Relaxed structures: YSc2AlN4

In YSc2AlN4, every Al atom was replaced by Ga or In. Each began in the structure of YSc2AlN4, and the atoms and the lattice relaxed within its symmetry.

YSc2GaN4 (P2/m), relaxed in PBE (CP2K):
{"group": "P2/m", "cell": {"a": 5.619, "b": 3.232, "c": 5.703, "beta": 111.07}, "sites": [["Ga", "1g", 0.5, 0, 0.5], ["N", "2m", 0.2493, 0, 0.7735], ["N", "2n", 0.2668, 0.5, 0.2556], ["Sc", "1a", 0, 0, 0], ["Sc", "1e", 0.5, 0.5, 0], ["Y", "1f", 0, 0.5, 0.5]]}
